Relaxed structures: WMo2S4Se2

One point defect at a time was put into WMo2S4Se2: Se vacancy (next to 3 Mo); Mo-on-Se antisite (next to 3 Mo); Mo vacancy (next to 6 S). The perfect cell has 36 atoms. Its lattice was held, and the atoms relaxed.

WMo2S4Se2 (P3m1), relaxed in rev-vdW-DF2 (VASP):
{"group": "P3m1", "cell": {"a": 3.215, "c": 18.798}, "sites": [["Mo", "1b", "1/3", "2/3", 0.6701], ["Mo", "1c", "2/3", "1/3", 0.3315], ["S", "1a", 0, 0, 0.5875], ["S", "1a", 0, 0, 0.7527], ["S", "1b", "1/3", "2/3", 0.2496], ["S", "1c", "2/3", "1/3", 0.9103], ["Se", "1b", "1/3", "2/3", 0.4229], ["Se", "1c", "2/3", "1/3", 0.0846], ["W", "1a", 0, 0, 0.9927]]}

A neutral Se vacancy (next to 3 Mo) in WMo2S4Se2 (P3m1), 36-atom cell, relaxed in rev-vdW-DF2 (VASP):
{"group": "P3m1", "cell": {"a": 6.43, "c": 18.798}, "sites": [["Mo", "1a", 0, 0, 0.669], ["Mo", "1c", "2/3", "1/3", 0.3329], ["Mo", "3d", 0.162, 0.324, 0.3329], ["Mo", "3d", 0.5001, 0.0002, 0.6686], ["S", "1a", 0, 0, 0.2501], ["S", "1b", "1/3", "2/3", 0.5861], ["S", "1b", "1/3", "2/3", 0.7512], ["S", "1c", "2/3", "1/3", 0.9101], ["S", "3d", 0.0066, 0.5033, 0.252], ["S", "3d", 0.1666, 0.3332, 0.9101], ["S", "3d", 0.3323, 0.1662, 0.5861], ["S", "3d", 0.3337, 0.1669, 0.7514], ["Se", "1c", "2/3", "1/3", 0.0846], ["Se", "3d", 0.1667, 0.3334, 0.0845], ["Se", "3d", 0.5007, 0.0013, 0.4243], ["W", "1b", "1/3", "2/3", 0.9925], ["W", "3d", 0.3333, 0.1667, 0.9925]]}

A neutral Mo-on-Se antisite (next to 3 Mo) in WMo2S4Se2 (P3m1), 36-atom cell, spin-polarized, relaxed in rev-vdW-DF2 (VASP):
{"group": "P3m1", "cell": {"a": 6.43, "c": 18.798}, "sites": [["Mo", "1a", 0, 0, 0.4377], ["Mo", "1a", 0, 0, 0.6683], ["Mo", "1c", "2/3", "1/3", 0.334], ["Mo", "3d", 0.0004, 0.5002, 0.6666], ["Mo", "3d", 0.163, 0.326, 0.3336], ["S", "1a", 0, 0, 0.2506], ["S", "1b", "1/3", "2/3", 0.5843], ["S", "1b", "1/3", "2/3", 0.7496], ["S", "1c", "2/3", "1/3", 0.9097], ["S", "3d", 0.1666, 0.3332, 0.9097], ["S", "3d", 0.329, 0.1645, 0.5841], ["S", "3d", 0.3349, 0.1675, 0.7499], ["S", "3d", 0.5007, 0.0015, 0.2524], ["Se", "1c", "2/3", "1/3", 0.0843], ["Se", "3d", 0.1668, 0.3335, 0.0843], ["Se", "3d", 0.5017, 0.0033, 0.4265], ["W", "1b", "1/3", "2/3", 0.992], ["W", "3d", 0.3333, 0.1667, 0.9922]]}

A neutral Mo vacancy (next to 6 S) in WMo2S4Se2 (P3m1), 36-atom cell, spin-polarized, relaxed in rev-vdW-DF2 (VASP):
{"group": "P3m1", "cell": {"a": 6.43, "c": 18.798}, "sites": [["Mo", "1c", "2/3", "1/3", 0.3326], ["Mo", "3d", 0.1667, 0.3334, 0.3322], ["Mo", "3d", 0.504, 0.008, 0.6714], ["S", "1a", 0, 0, 0.2504], ["S", "1b", "1/3", "2/3", 0.5901], ["S", "1b", "1/3", "2/3", 0.7528], ["S", "1c", "2/3", "1/3", 0.9091], ["S", "3d", 0.1667, 0.3334, 0.9093], ["S", "3d", 0.3328, 0.1664, 0.751], ["S", "3d", 0.3432, 0.1716, 0.5876], ["S", "3d", 0.5001, 0.0003, 0.2505], ["Se", "1a", 0, 0, 0.4239], ["Se", "1c", "2/3", "1/3", 0.0837], ["Se", "3d", 0.0003, 0.5002, 0.424], ["Se", "3d", 0.1666, 0.3332, 0.0837], ["W", "1b", "1/3", "2/3", 0.9916], ["W", "3d", 0.3336, 0.1668, 0.9916]]}
